Relaxed structures from a DFT study of Gd on Ga's site in GaN (P63mc)

They can include metastable forms and reference structures, such as a clean host or a free molecule. Learned potentials proposed many of the starting structures, and made any amorphous part.

A periodic cell (Ga35GdN36), relaxed in r2SCAN:
72
Lattice="9.5516 0 0 4.7758 8.2719 0 0 0 10.3689" pbc="T T T"
N 4.781 4.595 1.945
N 9.555 7.351 1.94
N 3.183 1.835 1.955
N 6.376 1.834 1.955
N 7.969 4.591 1.955
N 11.144 4.591 1.955
N 6.372 7.358 1.955
N 12.739 7.357 1.954
N 9.554 1.837 2.208
Ga 4.779 0.913 2.585
Ga 3.189 3.676 2.585
Ga 6.371 3.676 2.585
Ga 4.78 6.432 2.585
Ga 7.967 6.435 2.587
Ga 11.143 6.434 2.585
Ga 1.616 0.908 2.662
Ga 7.942 0.906 2.663
Ga 9.556 3.699 2.662
N 4.783 0.917 4.532
N 3.196 3.682 4.533
N 6.372 3.681 4.533
N 4.783 6.433 4.534
N 7.968 6.437 4.534
N 11.147 6.438 4.532
N 1.614 0.914 4.603
N 7.953 0.914 4.603
N 9.56 3.696 4.602
Ga 6.358 1.849 5.183
Ga 9.559 1.841 5.202
Ga 3.209 1.85 5.183
Ga 4.784 4.599 5.184
Ga 7.952 4.607 5.184
Ga 11.167 4.609 5.183
Ga 6.375 7.339 5.184
Ga 12.74 7.337 5.183
Ga 9.558 7.355 5.181
N 3.207 1.851 7.118
N 6.348 1.851 7.117
N 4.781 4.595 7.138
N 7.943 4.605 7.12
N 11.169 4.603 7.118
N 6.37 7.328 7.12
N 12.74 7.324 7.117
N 9.555 7.351 7.133
N 9.553 1.835 7.188
Ga 1.64 0.894 7.725
Ga 7.914 0.889 7.72
Ga 9.556 3.726 7.726
Ga 4.777 0.919 7.776
Ga 3.19 3.677 7.775
Ga 6.371 3.676 7.775
Ga 4.78 6.432 7.775
Ga 7.963 6.432 7.776
Ga 11.147 6.43 7.776
N 1.808 0.81 9.634
N 7.75 0.797 9.629
N 9.566 3.915 9.633
N 4.78 0.916 9.722
N 3.194 3.68 9.732
N 6.382 3.677 9.733
N 4.785 6.444 9.733
N 7.972 6.438 9.721
N 11.145 6.435 9.723
Gd 9.546 1.832 10.344
Ga 3.233 1.834 10.366
Ga 6.329 1.831 10.365
Ga 4.786 4.6 10.365
Ga 7.959 4.641 10.366
Ga 11.165 4.636 10.366
Ga 6.41 7.326 10.365
Ga 12.71 7.32 10.365
Ga 9.559 7.355 10.355

A periodic cell (Ga35GdN36, charge +2), relaxed in r2SCAN:
72
Lattice="9.5516 0 0 4.7758 8.2719 0 0 0 10.3689" pbc="T T T"
Gd 10.326 2.285 0.125
Ga 6.544 1.925 0.178
Ga 12.897 7.463 0.178
N 8.425 1.19 0.381
N 9.148 1.604 1.875
N 3.001 1.789 1.857
N 4.682 4.541 1.919
N 11.011 4.462 1.857
N 7.846 4.564 1.915
N 6.284 7.267 1.914
N 9.479 7.311 1.922
N 6.196 1.812 2.074
N 12.628 7.217 2.073
Ga 1.487 0.76 2.595
Ga 4.619 0.864 2.592
Ga 3.098 3.626 2.552
Ga 6.258 3.663 2.612
Ga 9.363 3.664 2.596
Ga 4.709 6.345 2.612
Ga 11.018 6.325 2.591
Ga 7.896 6.397 2.568
Ga 7.677 0.756 2.75
N 1.534 0.892 4.505
N 4.71 0.884 4.528
N 9.499 3.643 4.508
N 3.144 3.655 4.494
N 6.315 3.675 4.544
N 4.747 6.392 4.543
N 7.927 6.416 4.509
N 11.079 6.397 4.527
N 7.895 0.883 4.663
Ga 3.15 1.832 5.148
Ga 11.12 4.572 5.149
Ga 9.538 1.832 5.153
Ga 6.268 1.854 5.153
Ga 4.729 4.57 5.2
Ga 7.899 4.595 5.164
Ga 6.335 7.304 5.163
Ga 9.505 7.328 5.186
Ga 12.697 7.261 5.152
N 3.238 1.85 7.081
N 6.377 1.865 7.12
N 4.778 4.596 7.149
N 7.938 4.612 7.088
N 11.182 4.634 7.082
N 6.372 7.324 7.087
N 12.764 7.347 7.119
N 9.565 7.36 7.135
N 9.611 1.873 7.163
Ga 7.99 0.936 7.34
Ga 1.689 0.872 7.695
Ga 3.185 3.676 7.743
Ga 9.56 3.784 7.696
Ga 4.818 0.919 7.763
Ga 6.379 3.693 7.781
Ga 4.796 6.435 7.781
Ga 7.971 6.44 7.768
Ga 11.165 6.469 7.764
N 2.011 0.77 9.549
N 9.632 4.115 9.549
N 5.07 0.946 9.719
N 3.178 3.672 9.715
N 6.421 3.689 9.736
N 4.812 6.474 9.735
N 8.02 6.469 9.708
N 11.312 6.675 9.72
Ga 3.48 1.79 10.283
Ga 4.798 4.609 10.345
Ga 7.988 4.667 10.326
Ga 11.251 4.878 10.283
Ga 6.442 7.342 10.325
Ga 9.604 7.384 10.343

A periodic cell (Ga69GdN70), relaxed in r2SCAN:
140
Lattice="9.5516 5.5146 -5.1844 3.1839 11.0292 5.1844 11.1435 -2.7573 5.1844" pbc="T T T"
N 7.955 4.595 -3.227
N 11.142 4.598 -3.227
N 9.552 7.354 -3.005
Ga 6.365 3.672 -2.582
Ga 9.549 3.681 -2.589
Ga 7.938 6.422 -2.532
Ga 11.167 6.422 -2.528
N 18.875 3.544 -0.718
N 6.367 3.675 -0.629
N 9.544 3.684 -0.637
N 12.715 3.677 -0.639
N 15.855 3.668 -0.637
N 7.944 6.425 -0.593
N 11.163 6.423 -0.588
N 14.328 6.436 -0.626
N 9.553 9.212 -0.587
N 12.733 9.189 -0.628
N 11.148 11.947 -0.626
Ga 3.261 1.822 0.003
Ga 6.398 1.842 0.015
Ga 9.552 1.846 -0.007
Ga 12.744 1.843 -0.01
Ga 4.776 4.596 0.011
Ga 7.953 4.591 0.022
Ga 11.134 4.586 0.022
Ga 14.295 4.597 0.008
Ga 17.434 4.578 0
Ga 6.361 7.35 0.023
Ga 9.553 7.354 0
Ga 12.743 7.358 0.025
Ga 15.921 7.356 0.009
Ga 7.948 10.107 0.022
Ga 11.152 10.114 0.026
Ga 14.322 10.107 0.012
Ga 12.739 12.867 0.009
N 9.532 1.857 1.938
N 12.758 1.857 1.935
N 4.767 -0.915 1.955
N 3.186 1.838 1.962
N 6.369 1.842 1.968
N 15.922 1.84 1.96
N 1.592 4.598 1.962
N 4.774 4.595 1.963
N 7.952 4.597 1.968
N 11.141 4.592 1.97
N 14.328 4.603 1.957
N 17.508 4.593 1.958
N 6.364 7.347 1.968
N 9.552 7.353 1.957
N 12.741 7.36 1.974
N 15.923 7.358 1.962
N 19.104 7.35 1.958
N 7.955 10.11 1.97
N 11.152 10.113 1.974
N 14.328 10.111 1.965
N 17.507 10.111 1.966
N 9.558 12.865 1.957
N 12.742 12.869 1.962
N 15.918 12.864 1.966
Ga 4.779 0.919 2.605
Ga 7.961 0.92 2.596
Ga 14.329 0.921 2.594
Ga 11.146 0.986 2.556
Ga 3.182 3.676 2.602
Ga 6.365 3.679 2.607
Ga 9.543 3.686 2.606
Ga 12.74 3.687 2.604
Ga 15.913 3.677 2.602
Ga 4.776 6.431 2.607
Ga 7.961 6.435 2.6
Ga 11.143 6.436 2.595
Ga 14.333 6.437 2.599
Ga 17.513 6.431 2.595
Ga 6.372 9.18 2.606
Ga 9.553 9.19 2.596
Ga 12.742 9.196 2.615
Ga 15.917 9.195 2.609
Ga 19.102 9.19 2.596
Ga 7.971 11.948 2.604
Ga 14.329 11.945 2.609
Ga 11.148 11.953 2.599
Ga 17.515 11.951 2.596
Ga 15.917 14.706 2.596
Ga 20.696 6.461 2.657
N 11.147 1.177 4.467
N 11.144 6.44 4.545
N 14.339 6.444 4.544
N 17.515 6.423 4.548
N 9.559 9.186 4.545
N 19.095 9.171 4.545
N 5.003 11.821 4.466
N 17.509 11.946 4.542
N 20.657 11.896 4.547
N 11.159 11.952 4.545
N 7.966 0.915 4.554
N 14.324 0.916 4.553
N 6.364 3.678 4.559
N 9.529 3.727 4.554
N 12.762 3.733 4.553
N 15.919 3.675 4.556
N 4.776 6.428 4.558
N 7.965 6.436 4.552
N 6.402 9.144 4.554
N 3.185 9.197 4.554
N 12.744 9.195 4.57
N 15.916 9.195 4.566
N 8.024 11.942 4.553
N 14.331 11.943 4.566
Gd 11.141 -0.923 5.137
Ga 9.531 1.907 5.186
Ga 12.76 1.912 5.188
Ga 7.945 4.613 5.198
Ga 11.144 4.608 5.187
Ga 14.346 4.62 5.2
Ga 6.376 7.331 5.198
Ga 12.739 7.345 5.176
Ga 15.927 7.348 5.177
Ga 9.556 7.355 5.189
Ga 4.826 10.057 5.186
Ga 7.971 10.104 5.187
Ga 11.139 10.117 5.176
Ga 14.329 10.111 5.227
Ga 17.52 10.114 5.174
Ga 20.681 10.081 5.193
Ga 22.233 12.808 5.184
Ga 19.093 12.861 5.189
N 11.142 4.587 7.139
N 12.731 7.325 7.12
N 15.925 7.328 7.122
N 9.553 7.354 7.141
N 11.117 10.121 7.12
N 17.539 10.121 7.119
N 14.331 4.595 7.152
N 14.327 10.111 7.213
Ga 12.676 9.157 7.74
Ga 15.978 9.161 7.74
Ga 12.737 3.68 7.789
Ga 11.136 6.422 7.782
Ga 14.328 6.435 7.781
Ga 9.537 9.192 7.782

A periodic cell (Ga35GdN36), relaxed in HSE06:
72
Lattice="9.5516 0 0 4.7758 8.2719 0 0 0 10.3689" pbc="T T T"
N 4.78 4.595 1.943
N 9.555 7.351 1.942
N 3.18 1.835 1.954
N 6.377 1.834 1.954
N 7.97 4.59 1.955
N 11.142 4.589 1.955
N 6.371 7.36 1.954
N 12.74 7.359 1.954
N 9.553 1.837 2.187
Ga 4.778 0.916 2.585
Ga 3.189 3.676 2.585
Ga 6.371 3.676 2.585
Ga 4.78 6.433 2.585
Ga 7.965 6.434 2.587
Ga 11.144 6.433 2.586
Ga 1.612 0.91 2.662
Ga 7.946 0.908 2.664
Ga 9.556 3.694 2.663
N 4.784 0.917 4.533
N 3.197 3.682 4.534
N 6.374 3.682 4.534
N 4.785 6.433 4.534
N 7.972 6.439 4.534
N 11.148 6.439 4.533
N 1.616 0.913 4.603
N 7.951 0.912 4.603
N 9.56 3.697 4.603
Ga 3.209 1.85 5.182
Ga 6.358 1.85 5.182
Ga 9.559 1.841 5.198
Ga 4.785 4.599 5.181
Ga 7.953 4.609 5.184
Ga 11.167 4.609 5.183
Ga 6.378 7.338 5.184
Ga 12.742 7.336 5.182
Ga 9.56 7.356 5.183
N 3.209 1.852 7.118
N 6.347 1.851 7.118
N 4.78 4.595 7.136
N 7.942 4.605 7.121
N 11.17 4.604 7.119
N 6.37 7.327 7.12
N 12.739 7.324 7.118
N 9.555 7.351 7.137
N 9.553 1.835 7.19
Ga 1.644 0.893 7.725
Ga 7.912 0.889 7.721
Ga 9.557 3.728 7.727
Ga 4.778 0.919 7.78
Ga 3.191 3.677 7.775
Ga 6.369 3.676 7.775
Ga 4.779 6.431 7.774
Ga 7.963 6.432 7.779
Ga 11.147 6.431 7.78
N 1.788 0.818 9.636
N 7.771 0.809 9.635
N 9.563 3.894 9.638
N 4.779 0.918 9.727
N 3.191 3.679 9.734
N 6.383 3.674 9.734
N 4.783 6.447 9.734
N 7.969 6.437 9.726
N 11.147 6.433 9.727
Gd 9.546 1.829 10.34
Ga 3.226 1.83 10.363
Ga 6.333 1.826 10.363
Ga 4.786 4.6 10.361
Ga 7.962 4.638 10.363
Ga 11.159 4.633 10.363
Ga 6.408 7.33 10.363
Ga 12.708 7.326 10.363
Ga 9.558 7.355 10.354

A periodic cell (Ga35GdN36, charge +2), relaxed in HSE06:
72
Lattice="9.5516 0 0 4.7758 8.2719 0 0 0 10.3689" pbc="T T T"
Gd 10.329 2.288 0.11
Ga 6.529 1.928 0.186
Ga 12.892 7.448 0.186
N 8.408 1.18 0.393
N 9.141 1.599 1.871
N 3.002 1.788 1.862
N 4.686 4.543 1.922
N 11.01 4.463 1.863
N 7.849 4.563 1.917
N 6.285 7.272 1.916
N 9.48 7.311 1.924
N 6.194 1.814 2.08
N 12.628 7.214 2.08
Ga 3.1 3.628 2.548
Ga 1.495 0.76 2.598
Ga 4.62 0.862 2.595
Ga 6.26 3.665 2.614
Ga 9.366 3.671 2.599
Ga 4.712 6.346 2.614
Ga 11.017 6.327 2.595
Ga 7.896 6.397 2.564
Ga 7.673 0.754 2.751
N 1.535 0.893 4.507
N 4.709 0.886 4.53
N 9.5 3.643 4.508
N 3.145 3.655 4.492
N 6.317 3.675 4.546
N 4.748 6.392 4.545
N 7.928 6.417 4.507
N 11.08 6.395 4.53
N 7.897 0.884 4.663
Ga 3.15 1.834 5.149
Ga 6.269 1.853 5.149
Ga 11.122 4.571 5.15
Ga 12.697 7.262 5.149
Ga 9.539 1.832 5.15
Ga 4.731 4.571 5.197
Ga 7.9 4.596 5.164
Ga 6.337 7.303 5.164
Ga 9.507 7.328 5.182
N 3.241 1.852 7.082
N 6.378 1.865 7.118
N 4.779 4.597 7.147
N 7.936 4.613 7.088
N 11.185 4.637 7.082
N 6.371 7.323 7.088
N 12.764 7.348 7.117
N 9.567 7.361 7.133
N 9.612 1.873 7.159
Ga 7.992 0.938 7.315
Ga 1.692 0.872 7.688
Ga 3.187 3.678 7.742
Ga 9.561 3.787 7.689
Ga 4.82 0.92 7.761
Ga 6.379 3.692 7.781
Ga 4.795 6.435 7.781
Ga 7.973 6.441 7.766
Ga 11.166 6.471 7.762
N 2.01 0.767 9.546
N 9.629 4.117 9.546
N 5.06 0.948 9.721
N 3.184 3.676 9.713
N 6.421 3.687 9.737
N 4.811 6.474 9.736
N 8.023 6.47 9.706
N 11.309 6.665 9.722
Ga 3.469 1.796 10.286
Ga 4.8 4.61 10.349
Ga 7.985 4.67 10.326
Ga 11.249 4.864 10.287
Ga 6.444 7.338 10.325
Ga 9.606 7.385 10.346

A periodic cell (Ga35GdN36), relaxed in DD-RSH-CAM:
72
Lattice="9.5516 0 0 4.7758 8.2719 0 0 0 10.3689" pbc="T T T"
N 4.78 4.595 1.943
N 9.555 7.351 1.942
N 3.179 1.835 1.954
N 6.378 1.834 1.954
N 7.97 4.589 1.955
N 11.141 4.588 1.955
N 6.371 7.36 1.954
N 12.739 7.359 1.954
N 9.553 1.836 2.195
Ga 4.779 0.916 2.585
Ga 3.189 3.676 2.584
Ga 6.371 3.676 2.584
Ga 4.78 6.433 2.584
Ga 7.965 6.434 2.586
Ga 11.144 6.433 2.585
Ga 1.613 0.909 2.666
Ga 7.945 0.908 2.667
Ga 9.556 3.695 2.666
N 4.784 0.917 4.533
N 3.197 3.683 4.534
N 6.374 3.682 4.534
N 4.785 6.433 4.534
N 7.972 6.439 4.534
N 11.148 6.439 4.533
N 1.617 0.913 4.606
N 7.951 0.912 4.607
N 9.56 3.698 4.607
Ga 3.209 1.85 5.182
Ga 9.559 1.841 5.198
Ga 6.357 1.85 5.182
Ga 4.785 4.599 5.18
Ga 7.953 4.61 5.184
Ga 11.168 4.609 5.183
Ga 6.378 7.338 5.183
Ga 12.742 7.335 5.182
Ga 9.56 7.356 5.182
N 3.209 1.852 7.118
N 6.346 1.851 7.117
N 4.78 4.595 7.137
N 7.941 4.605 7.121
N 11.171 4.605 7.119
N 6.37 7.326 7.12
N 12.739 7.323 7.118
N 9.555 7.351 7.137
N 9.553 1.835 7.191
Ga 1.645 0.892 7.722
Ga 7.911 0.888 7.719
Ga 9.557 3.73 7.724
Ga 4.778 0.919 7.779
Ga 3.191 3.677 7.775
Ga 6.369 3.676 7.774
Ga 4.779 6.431 7.774
Ga 7.963 6.432 7.778
Ga 11.147 6.431 7.779
N 1.79 0.817 9.635
N 7.77 0.808 9.633
N 9.563 3.896 9.636
N 4.779 0.918 9.726
N 3.191 3.678 9.735
N 6.384 3.674 9.735
N 4.783 6.448 9.734
N 7.97 6.437 9.725
N 11.146 6.434 9.727
Gd 9.546 1.829 10.341
Ga 3.228 1.829 10.361
Ga 6.331 1.825 10.362
Ga 4.786 4.6 10.36
Ga 7.962 4.641 10.362
Ga 11.159 4.635 10.362
Ga 6.41 7.329 10.361
Ga 12.706 7.325 10.362
Ga 9.558 7.354 10.353

A periodic cell (Ga35GdN36, charge +2), relaxed in DD-RSH-CAM:
72
Lattice="9.5516 0 0 4.7758 8.2719 0 0 0 10.3689" pbc="T T T"
Gd 10.293 2.266 0.101
Ga 6.523 1.93 0.196
Ga 12.892 7.442 0.195
N 8.396 1.173 0.416
N 9.142 1.6 1.877
N 3.002 1.788 1.861
N 4.686 4.543 1.922
N 11.011 4.463 1.861
N 7.851 4.565 1.917
N 6.287 7.272 1.916
N 9.483 7.313 1.927
N 6.192 1.817 2.089
N 12.63 7.21 2.089
Ga 3.1 3.628 2.546
Ga 1.503 0.758 2.599
Ga 4.621 0.864 2.596
Ga 6.262 3.668 2.616
Ga 9.369 3.679 2.6
Ga 4.715 6.346 2.616
Ga 11.019 6.327 2.596
Ga 7.898 6.398 2.562
Ga 7.678 0.756 2.747
N 1.54 0.892 4.507
N 4.709 0.885 4.531
N 9.501 3.648 4.509
N 3.147 3.657 4.493
N 6.318 3.679 4.547
N 4.752 6.391 4.546
N 7.93 6.418 4.507
N 11.079 6.396 4.53
N 7.898 0.885 4.668
Ga 3.154 1.835 5.149
Ga 9.544 1.835 5.141
Ga 6.267 1.856 5.144
Ga 11.124 4.573 5.149
Ga 12.699 7.258 5.144
Ga 4.732 4.572 5.198
Ga 7.9 4.598 5.165
Ga 6.338 7.302 5.165
Ga 9.508 7.329 5.183
N 3.242 1.853 7.082
N 6.377 1.866 7.112
N 7.935 4.615 7.089
N 11.187 4.638 7.083
N 6.372 7.321 7.089
N 12.764 7.346 7.111
N 9.567 7.361 7.136
N 9.614 1.874 7.15
N 4.779 4.596 7.151
Ga 7.992 0.938 7.29
Ga 1.694 0.871 7.68
Ga 3.188 3.678 7.743
Ga 9.562 3.789 7.681
Ga 4.823 0.921 7.762
Ga 6.379 3.69 7.78
Ga 4.793 6.436 7.78
Ga 7.974 6.442 7.768
Ga 11.169 6.473 7.763
N 2.009 0.767 9.541
N 9.628 4.116 9.541
N 5.063 0.949 9.724
N 3.178 3.672 9.718
N 6.419 3.686 9.74
N 4.809 6.473 9.739
N 8.021 6.47 9.711
N 11.311 6.667 9.725
Ga 3.467 1.792 10.283
Ga 4.796 4.608 10.347
Ga 7.984 4.669 10.323
Ga 11.245 4.865 10.284
Ga 6.443 7.337 10.322
Ga 9.607 7.385 10.345
